Relaxed structures: Y2IrSi

In Y2IrSi, every Ir atom was replaced by Ru, Pd or Pt. Each began in the structure of Y2IrSi, and the atoms and the lattice relaxed within its symmetry.

Y2IrSi (Amm2), relaxed in WC (GPAW):
{"group": "Amm2", "cell": {"a": 3.949, "b": 4.12, "c": 10.486}, "sites": [["Ir", "2a", 0, 0, 0.282], ["Si", "2b", 0.5, 0, 0.4243], ["Y", "2a", 0, 0, 0.9999], ["Y", "2b", 0.5, 0, 0.7166]]}

Y2IrSi (Amm2), relaxed in mBEEF (VASP):
{"group": "Amm2", "cell": {"a": 3.894, "b": 4.228, "c": 10.638}, "sites": [["Ir", "2a", 0, 0, 0.2828], ["Si", "2b", 0.5, 0, 0.4217], ["Y", "2a", 0, 0, 0.9999], ["Y", "2b", 0.5, 0, 0.7183]]}

Y2IrSi (Amm2), relaxed in r2SCAN+rVV10 (VASP):
{"group": "Amm2", "cell": {"a": 3.937, "b": 4.179, "c": 10.609}, "sites": [["Ir", "2a", 0, 0, 0.2822], ["Si", "2b", 0.5, 0, 0.4231], ["Y", "2a", 0, 0, 0.0002], ["Y", "2b", 0.5, 0, 0.7172]]}

Y2IrSi (Amm2), relaxed in HSE06 (our DFT code):
{"group": "Amm2", "cell": {"a": 3.848, "b": 4.244, "c": 10.761}, "sites": [["Ir", "2a", 0, 0, 0.2814], ["Si", "2b", 0.5, 0, 0.4212], ["Y", "2a", 0, 0, 0.0013], ["Y", "2b", 0.5, 0, 0.7189]]}

Y2IrSi (Amm2), relaxed in HISS (our DFT code):
{"group": "Amm2", "cell": {"a": 3.826, "b": 4.26, "c": 10.788}, "sites": [["Ir", "2a", 0, 0, 0.2817], ["Si", "2b", 0.5, 0, 0.4203], ["Y", "2a", 0, 0, 0.0016], ["Y", "2b", 0.5, 0, 0.7191]]}

Y2IrSi (Amm2), relaxed in rev-vdW-DF2 (CP2K):
{"group": "Amm2", "cell": {"a": 3.974, "b": 4.139, "c": 10.566}, "sites": [["Ir", "2a", 0, 0, 0.2812], ["Si", "2b", 0.5, 0, 0.4251], ["Y", "2a", 0, 0, 0.0001], ["Y", "2b", 0.5, 0, 0.7163]]}

Y2RuSi (Amm2), relaxed in PBEsol (our DFT code):
{"group": "Amm2", "cell": {"a": 3.779, "b": 4.202, "c": 10.671}, "sites": [["Ru", "2a", 0, 0, 0.2787], ["Si", "2b", 0.5, 0, 0.4208], ["Y", "2a", 0, 0, 0.002], ["Y", "2b", 0.5, 0, 0.7212]]}

Y2RuSi (Amm2), relaxed in WC (GPAW):
{"group": "Amm2", "cell": {"a": 3.787, "b": 4.203, "c": 10.666}, "sites": [["Ru", "2a", 0, 0, 0.2784], ["Si", "2b", 0.5, 0, 0.4213], ["Y", "2a", 0, 0, 0.002], ["Y", "2b", 0.5, 0, 0.721]]}

Y2RuSi (Amm2), relaxed in r2SCAN+rVV10 (VASP):
{"group": "Amm2", "cell": {"a": 3.783, "b": 4.249, "c": 10.81}, "sites": [["Ru", "2a", 0, 0, 0.2786], ["Si", "2b", 0.5, 0, 0.4203], ["Y", "2a", 0, 0, 0.0025], ["Y", "2b", 0.5, 0, 0.7213]]}

Y2RuSi (Amm2), relaxed in HSE06 (our DFT code):
{"group": "Amm2", "cell": {"a": 3.674, "b": 4.291, "c": 11.018}, "sites": [["Ru", "2a", 0, 0, 0.2756], ["Si", "2b", 0.5, 0, 0.4194], ["Y", "2a", 0, 0, 0.0049], ["Y", "2b", 0.5, 0, 0.7227]]}

Y2RuSi (Amm2), relaxed in HISS (our DFT code):
{"group": "Amm2", "cell": {"a": 3.61, "b": 4.328, "c": 11.105}, "sites": [["Ru", "2a", 0, 0, 0.2735], ["Si", "2b", 0.5, 0, 0.4192], ["Y", "2a", 0, 0, 0.0071], ["Y", "2b", 0.5, 0, 0.7229]]}

Y2RuSi (Amm2), relaxed in rev-vdW-DF2 (CP2K):
{"group": "Amm2", "cell": {"a": 3.806, "b": 4.23, "c": 10.752}, "sites": [["Ru", "2a", 0, 0, 0.2774], ["Si", "2b", 0.5, 0, 0.4222], ["Y", "2a", 0, 0, 0.0026], ["Y", "2b", 0.5, 0, 0.7205]]}

Y2PdSi (Amm2), relaxed in PBEsol (our DFT code):
{"group": "Amm2", "cell": {"a": 4.181, "b": 3.906, "c": 10.666}, "sites": [["Pd", "2a", 0, 0, 0.718], ["Si", "2b", 0.5, 0, 0.5682], ["Y", "2a", 0, 0, 0.0048], ["Y", "2b", 0.5, 0, 0.2863]]}

Y2PdSi (Amm2), relaxed in r2SCAN+rVV10 (VASP):
{"group": "Amm2", "cell": {"a": 4.232, "b": 3.924, "c": 10.764}, "sites": [["Pd", "2a", 0, 0, 0.7193], ["Si", "2b", 0.5, 0, 0.5671], ["Y", "2a", 0, 0, 0.0059], ["Y", "2b", 0.5, 0, 0.285]]}

Y2PdSi (Amm2), relaxed in HSE06 (our DFT code):
{"group": "Amm2", "cell": {"a": 4.266, "b": 3.902, "c": 10.83}, "sites": [["Pd", "2a", 0, 0, 0.718], ["Si", "2b", 0.5, 0, 0.5674], ["Y", "2a", 0, 0, 0.007], ["Y", "2b", 0.5, 0, 0.285]]}

Y2PdSi (Amm2), relaxed in HISS (our DFT code):
{"group": "Amm2", "cell": {"a": 4.288, "b": 3.888, "c": 10.825}, "sites": [["Pd", "2a", 0, 0, 0.7176], ["Si", "2b", 0.5, 0, 0.5675], ["Y", "2a", 0, 0, 0.0074], ["Y", "2b", 0.5, 0, 0.2849]]}

Y2PdSi (Amm2), relaxed in rev-vdW-DF2 (CP2K):
{"group": "Amm2", "cell": {"a": 4.231, "b": 3.918, "c": 10.753}, "sites": [["Pd", "2a", 0, 0, 0.7214], ["Si", "2b", 0.5, 0, 0.565], ["Y", "2a", 0, 0, 0.0052], ["Y", "2b", 0.5, 0, 0.2857]]}

Y2PtSi (Amm2), relaxed in WC (GPAW):
{"group": "Amm2", "cell": {"a": 4.138, "b": 3.942, "c": 10.639}, "sites": [["Pt", "2a", 0, 0, 0.7208], ["Si", "2b", 0.5, 0, 0.5687], ["Y", "2a", 0, 0, 0.0025], ["Y", "2b", 0.5, 0, 0.2853]]}

Y2PtSi (Amm2), relaxed in mBEEF (VASP):
{"group": "Amm2", "cell": {"a": 4.11, "b": 4.076, "c": 10.654}, "sites": [["Pt", "2a", 0, 0, 0.7171], ["Si", "2b", 0.5, 0, 0.5724], ["Y", "2a", 0, 0, 0.0039], ["Y", "2b", 0.5, 0, 0.2838]]}

Y2PtSi (Amm2), relaxed in r2SCAN+rVV10 (VASP):
{"group": "Amm2", "cell": {"a": 4.161, "b": 3.967, "c": 10.732}, "sites": [["Pt", "2a", 0, 0, 0.721], ["Si", "2b", 0.5, 0, 0.569], ["Y", "2a", 0, 0, 0.003], ["Y", "2b", 0.5, 0, 0.2843]]}

Y2PtSi (Amm2), relaxed in HSE06 (our DFT code):
{"group": "Amm2", "cell": {"a": 4.206, "b": 3.924, "c": 10.793}, "sites": [["Pt", "2a", 0, 0, 0.7195], ["Si", "2b", 0.5, 0, 0.5694], ["Y", "2a", 0, 0, 0.0039], ["Y", "2b", 0.5, 0, 0.2844]]}

Y2PtSi (Amm2), relaxed in HISS (our DFT code):
{"group": "Amm2", "cell": {"a": 4.212, "b": 3.918, "c": 10.792}, "sites": [["Pt", "2a", 0, 0, 0.7186], ["Si", "2b", 0.5, 0, 0.5702], ["Y", "2a", 0, 0, 0.0041], ["Y", "2b", 0.5, 0, 0.2844]]}

Y2PtSi (Amm2), relaxed in rev-vdW-DF2 (CP2K):
{"group": "Amm2", "cell": {"a": 4.168, "b": 3.961, "c": 10.717}, "sites": [["Pt", "2a", 0, 0, 0.7226], ["Si", "2b", 0.5, 0, 0.5671], ["Y", "2a", 0, 0, 0.0026], ["Y", "2b", 0.5, 0, 0.2849]]}
